Relaxed structures: LuScTe2BrCl

Biaxial strain was applied to LuScTe2BrCl in the (001) plane. Positive strain is tensile. Indices refer to the conventional cell of the ordered crystal (Pmm2). The atoms and the rest of the lattice relaxed, so that the only stress is the imposed one.

LuScTe2BrCl (Pmm2), relaxed in HSE06+D3 (VASP):
{"group": "Pmm2", "cell": {"a": 4.01, "b": 5.904, "c": 8.095}, "sites": [["Br", "1c", 0.5, 0, 0.7484], ["Cl", "1b", 0, 0.5, 0.4653], ["Lu", "1a", 0, 0, 0.9815], ["Sc", "1d", 0.5, 0.5, 0.2737], ["Te", "1b", 0, 0.5, 0.0086], ["Te", "1c", 0.5, 0, 0.258]]}

LuScTe2BrCl (Pmm2), relaxed in LDA (GPAW):
{"group": "Pmm2", "cell": {"a": 3.905, "b": 5.767, "c": 7.727}, "sites": [["Br", "1c", 0.5, 0, 0.7431], ["Cl", "1b", 0, 0.5, 0.4711], ["Lu", "1a", 0, 0, 0.9838], ["Sc", "1d", 0.5, 0.5, 0.2721], ["Te", "1b", 0, 0.5, 0.9956], ["Te", "1c", 0.5, 0, 0.2698]]}

LuScTe2BrCl (Pmm2), relaxed in r2SCAN+rVV10 (VASP):
{"group": "Pmm2", "cell": {"a": 3.999, "b": 5.901, "c": 7.941}, "sites": [["Br", "1c", 0.5, 0, 0.7455], ["Cl", "1b", 0, 0.5, 0.4702], ["Lu", "1a", 0, 0, 0.9829], ["Sc", "1d", 0.5, 0.5, 0.2729], ["Te", "1b", 0, 0.5, 0.0003], ["Te", "1c", 0.5, 0, 0.2637]]}

LuScTe2BrCl (Pmm2), -3% biaxial strain in the (001) plane, relaxed in HSE06+D3 (VASP):
{"group": "Pmm2", "cell": {"a": 3.889, "b": 5.727, "c": 8.212}, "sites": [["Br", "1c", 0.5, 0, 0.7419], ["Cl", "1b", 0, 0.5, 0.472], ["Lu", "1a", 0, 0, 0.9762], ["Sc", "1d", 0.5, 0.5, 0.2779], ["Te", "1b", 0, 0.5, 0.0124], ["Te", "1c", 0.5, 0, 0.255]]}

LuScTe2BrCl (Pmm2), -3% biaxial strain in the (001) plane, relaxed in rVV10 (our DFT code):
{"group": "Pmm2", "cell": {"a": 3.907, "b": 5.767, "c": 8.006}, "sites": [["Br", "1c", 0.5, 0, 0.7316], ["Cl", "1b", 0, 0.5, 0.4828], ["Lu", "1a", 0, 0, 0.9745], ["Sc", "1d", 0.5, 0.5, 0.2805], ["Te", "1b", 0, 0.5, 0.0023], ["Te", "1c", 0.5, 0, 0.2637]]}

LuScTe2BrCl (Pmm2), -3% biaxial strain in the (001) plane, relaxed in r2SCAN+D3(BJ) (our DFT code):
{"group": "Pmm2", "cell": {"a": 3.873, "b": 5.708, "c": 8.016}, "sites": [["Br", "1c", 0.5, 0, 0.7382], ["Cl", "1b", 0, 0.5, 0.4779], ["Lu", "1a", 0, 0, 0.9771], ["Sc", "1d", 0.5, 0.5, 0.2774], ["Te", "1b", 0, 0.5, 0.0038], ["Te", "1c", 0.5, 0, 0.2613]]}

LuScTe2BrCl (Pmm2), -3% biaxial strain in the (001) plane, relaxed in LDA (GPAW):
{"group": "Pmm2", "cell": {"a": 3.788, "b": 5.594, "c": 7.809}, "sites": [["Br", "1c", 0.5, 0, 0.7383], ["Cl", "1b", 0, 0.5, 0.4759], ["Lu", "1a", 0, 0, 0.9819], ["Sc", "1d", 0.5, 0.5, 0.273], ["Te", "1b", 0, 0.5, 0.9947], ["Te", "1c", 0.5, 0, 0.2716]]}

LuScTe2BrCl (Pmm2), -3% biaxial strain in the (001) plane, relaxed in r2SCAN+rVV10 (VASP):
{"group": "Pmm2", "cell": {"a": 3.879, "b": 5.724, "c": 8.016}, "sites": [["Br", "1c", 0.5, 0, 0.7366], ["Cl", "1b", 0, 0.5, 0.4795], ["Lu", "1a", 0, 0, 0.976], ["Sc", "1d", 0.5, 0.5, 0.2783], ["Te", "1b", 0, 0.5, 0.0039], ["Te", "1c", 0.5, 0, 0.2611]]}

LuScTe2BrCl (Pmm2), -1.5% biaxial strain in the (001) plane, relaxed in HSE06+D3 (VASP):
{"group": "Pmm2", "cell": {"a": 3.95, "b": 5.816, "c": 8.146}, "sites": [["Br", "1c", 0.5, 0, 0.7452], ["Cl", "1b", 0, 0.5, 0.4686], ["Lu", "1a", 0, 0, 0.9791], ["Sc", "1d", 0.5, 0.5, 0.2756], ["Te", "1b", 0, 0.5, 0.01], ["Te", "1c", 0.5, 0, 0.257]]}

LuScTe2BrCl (Pmm2), -1.5% biaxial strain in the (001) plane, relaxed in rVV10 (our DFT code):
{"group": "Pmm2", "cell": {"a": 3.967, "b": 5.856, "c": 7.95}, "sites": [["Br", "1c", 0.5, 0, 0.7347], ["Cl", "1b", 0, 0.5, 0.4797], ["Lu", "1a", 0, 0, 0.9768], ["Sc", "1d", 0.5, 0.5, 0.2788], ["Te", "1b", 0, 0.5, 0.0008], ["Te", "1c", 0.5, 0, 0.2646]]}

LuScTe2BrCl (Pmm2), -1.5% biaxial strain in the (001) plane, relaxed in r2SCAN+D3(BJ) (our DFT code):
{"group": "Pmm2", "cell": {"a": 3.932, "b": 5.796, "c": 7.969}, "sites": [["Br", "1c", 0.5, 0, 0.7414], ["Cl", "1b", 0, 0.5, 0.4745], ["Lu", "1a", 0, 0, 0.9793], ["Sc", "1d", 0.5, 0.5, 0.2756], ["Te", "1b", 0, 0.5, 0.0026], ["Te", "1c", 0.5, 0, 0.262]]}

LuScTe2BrCl (Pmm2), -1.5% biaxial strain in the (001) plane, relaxed in LDA (GPAW):
{"group": "Pmm2", "cell": {"a": 3.847, "b": 5.681, "c": 7.77}, "sites": [["Br", "1c", 0.5, 0, 0.7405], ["Cl", "1b", 0, 0.5, 0.4738], ["Lu", "1a", 0, 0, 0.9827], ["Sc", "1d", 0.5, 0.5, 0.2729], ["Te", "1b", 0, 0.5, 0.9955], ["Te", "1c", 0.5, 0, 0.2701]]}

LuScTe2BrCl (Pmm2), -1.5% biaxial strain in the (001) plane, relaxed in r2SCAN+rVV10 (VASP):
{"group": "Pmm2", "cell": {"a": 3.939, "b": 5.813, "c": 7.958}, "sites": [["Br", "1c", 0.5, 0, 0.7387], ["Cl", "1b", 0, 0.5, 0.4775], ["Lu", "1a", 0, 0, 0.9771], ["Sc", "1d", 0.5, 0.5, 0.2775], ["Te", "1b", 0, 0.5, 0.0034], ["Te", "1c", 0.5, 0, 0.2613]]}

LuScTe2BrCl (Pmm2), +1.5% biaxial strain in the (001) plane, relaxed in HSE06+D3 (VASP):
{"group": "Pmm2", "cell": {"a": 4.07, "b": 5.993, "c": 8.047}, "sites": [["Br", "1c", 0.5, 0, 0.7514], ["Cl", "1b", 0, 0.5, 0.4624], ["Lu", "1a", 0, 0, 0.9833], ["Sc", "1d", 0.5, 0.5, 0.2722], ["Te", "1b", 0, 0.5, 0.0077], ["Te", "1c", 0.5, 0, 0.2585]]}

LuScTe2BrCl (Pmm2), +1.5% biaxial strain in the (001) plane, relaxed in rVV10 (our DFT code):
{"group": "Pmm2", "cell": {"a": 4.088, "b": 6.034, "c": 7.857}, "sites": [["Br", "1c", 0.5, 0, 0.7407], ["Cl", "1b", 0, 0.5, 0.4737], ["Lu", "1a", 0, 0, 0.9804], ["Sc", "1d", 0.5, 0.5, 0.2761], ["Te", "1b", 0, 0.5, 0.9994], ["Te", "1c", 0.5, 0, 0.2652]]}

LuScTe2BrCl (Pmm2), +1.5% biaxial strain in the (001) plane, relaxed in r2SCAN+D3(BJ) (our DFT code):
{"group": "Pmm2", "cell": {"a": 4.052, "b": 5.973, "c": 7.89}, "sites": [["Br", "1c", 0.5, 0, 0.7476], ["Cl", "1b", 0, 0.5, 0.4683], ["Lu", "1a", 0, 0, 0.9828], ["Sc", "1d", 0.5, 0.5, 0.2729], ["Te", "1b", 0, 0.5, 0.0015], ["Te", "1c", 0.5, 0, 0.2624]]}

LuScTe2BrCl (Pmm2), +1.5% biaxial strain in the (001) plane, relaxed in LDA (GPAW):
{"group": "Pmm2", "cell": {"a": 3.964, "b": 5.854, "c": 7.692}, "sites": [["Br", "1c", 0.5, 0, 0.7461], ["Cl", "1b", 0, 0.5, 0.468], ["Lu", "1a", 0, 0, 0.9852], ["Sc", "1d", 0.5, 0.5, 0.2713], ["Te", "1b", 0, 0.5, 0.9955], ["Te", "1c", 0.5, 0, 0.2695]]}

LuScTe2BrCl (Pmm2), +1.5% biaxial strain in the (001) plane, relaxed in r2SCAN+rVV10 (VASP):
{"group": "Pmm2", "cell": {"a": 4.059, "b": 5.99, "c": 7.884}, "sites": [["Br", "1c", 0.5, 0, 0.7462], ["Cl", "1b", 0, 0.5, 0.4699], ["Lu", "1a", 0, 0, 0.9821], ["Sc", "1d", 0.5, 0.5, 0.2736], ["Te", "1b", 0, 0.5, 0.0013], ["Te", "1c", 0.5, 0, 0.2625]]}

LuScTe2BrCl (Pmm2), +3% biaxial strain in the (001) plane, relaxed in HSE06+D3 (VASP):
{"group": "Pmm2", "cell": {"a": 4.13, "b": 6.081, "c": 7.99}, "sites": [["Br", "1c", 0.5, 0, 0.7537], ["Cl", "1b", 0, 0.5, 0.4601], ["Lu", "1a", 0, 0, 0.9848], ["Sc", "1d", 0.5, 0.5, 0.2711], ["Te", "1b", 0, 0.5, 0.0069], ["Te", "1c", 0.5, 0, 0.259]]}

LuScTe2BrCl (Pmm2), +3% biaxial strain in the (001) plane, relaxed in rVV10 (our DFT code):
{"group": "Pmm2", "cell": {"a": 4.149, "b": 6.124, "c": 7.816}, "sites": [["Br", "1c", 0.5, 0, 0.7436], ["Cl", "1b", 0, 0.5, 0.4709], ["Lu", "1a", 0, 0, 0.9819], ["Sc", "1d", 0.5, 0.5, 0.275], ["Te", "1b", 0, 0.5, 0.999], ["Te", "1c", 0.5, 0, 0.2651]]}

LuScTe2BrCl (Pmm2), +3% biaxial strain in the (001) plane, relaxed in r2SCAN+D3(BJ) (our DFT code):
{"group": "Pmm2", "cell": {"a": 4.112, "b": 6.061, "c": 7.857}, "sites": [["Br", "1c", 0.5, 0, 0.7507], ["Cl", "1b", 0, 0.5, 0.4653], ["Lu", "1a", 0, 0, 0.9844], ["Sc", "1d", 0.5, 0.5, 0.2716], ["Te", "1b", 0, 0.5, 0.0012], ["Te", "1c", 0.5, 0, 0.2622]]}

LuScTe2BrCl (Pmm2), +3% biaxial strain in the (001) plane, relaxed in LDA (GPAW):
{"group": "Pmm2", "cell": {"a": 4.023, "b": 5.94, "c": 7.657}, "sites": [["Br", "1c", 0.5, 0, 0.749], ["Cl", "1b", 0, 0.5, 0.465], ["Lu", "1a", 0, 0, 0.9864], ["Sc", "1d", 0.5, 0.5, 0.2704], ["Te", "1b", 0, 0.5, 0.9956], ["Te", "1c", 0.5, 0, 0.2691]]}

LuScTe2BrCl (Pmm2), +3% biaxial strain in the (001) plane, relaxed in r2SCAN+rVV10 (VASP):
{"group": "Pmm2", "cell": {"a": 4.119, "b": 6.079, "c": 7.844}, "sites": [["Br", "1c", 0.5, 0, 0.7482], ["Cl", "1b", 0, 0.5, 0.4681], ["Lu", "1a", 0, 0, 0.9825], ["Sc", "1d", 0.5, 0.5, 0.2732], ["Te", "1b", 0, 0.5, 0.0018], ["Te", "1c", 0.5, 0, 0.2617]]}

LuScTe2BrCl (Pmm2), +3% biaxial strain in the (001) plane, other dimensions held, relaxed in HSE06+D3 (VASP):
{"group": "Pmm2", "cell": {"a": 4.13, "b": 6.081, "c": 8.096}, "sites": [["Br", "1c", 0.5, 0, 0.7576], ["Cl", "1b", 0, 0.5, 0.4562], ["Lu", "1a", 0, 0, 0.9861], ["Sc", "1d", 0.5, 0.5, 0.2695], ["Te", "1b", 0, 0.5, 0.0086], ["Te", "1c", 0.5, 0, 0.2573]]}

LuScTe2BrCl (Pmm2), +3% biaxial strain in the (001) plane, other dimensions held, relaxed in rVV10 (our DFT code):
{"group": "Pmm2", "cell": {"a": 4.149, "b": 6.124, "c": 7.901}, "sites": [["Br", "1c", 0.5, 0, 0.7464], ["Cl", "1b", 0, 0.5, 0.4677], ["Lu", "1a", 0, 0, 0.9829], ["Sc", "1d", 0.5, 0.5, 0.2739], ["Te", "1b", 0, 0.5, 0.0006], ["Te", "1c", 0.5, 0, 0.2639]]}

LuScTe2BrCl (Pmm2), +3% biaxial strain in the (001) plane, other dimensions held, relaxed in r2SCAN+D3(BJ) (our DFT code):
{"group": "Pmm2", "cell": {"a": 4.112, "b": 6.061, "c": 7.926}, "sites": [["Br", "1c", 0.5, 0, 0.7532], ["Cl", "1b", 0, 0.5, 0.4626], ["Lu", "1a", 0, 0, 0.9854], ["Sc", "1d", 0.5, 0.5, 0.2706], ["Te", "1b", 0, 0.5, 0.0024], ["Te", "1c", 0.5, 0, 0.2613]]}

LuScTe2BrCl (Pmm2), +3% biaxial strain in the (001) plane, other dimensions held, relaxed in LDA (GPAW):
{"group": "Pmm2", "cell": {"a": 4.023, "b": 5.94, "c": 7.729}, "sites": [["Br", "1c", 0.5, 0, 0.7518], ["Cl", "1b", 0, 0.5, 0.462], ["Lu", "1a", 0, 0, 0.9874], ["Sc", "1d", 0.5, 0.5, 0.2693], ["Te", "1b", 0, 0.5, 0.9969], ["Te", "1c", 0.5, 0, 0.268]]}

LuScTe2BrCl (Pmm2), +3% biaxial strain in the (001) plane, other dimensions held, relaxed in r2SCAN+rVV10 (VASP):
{"group": "Pmm2", "cell": {"a": 4.119, "b": 6.079, "c": 7.938}, "sites": [["Br", "1c", 0.5, 0, 0.753], ["Cl", "1b", 0, 0.5, 0.4629], ["Lu", "1a", 0, 0, 0.9854], ["Sc", "1d", 0.5, 0.5, 0.2706], ["Te", "1b", 0, 0.5, 0.0022], ["Te", "1c", 0.5, 0, 0.2615]]}
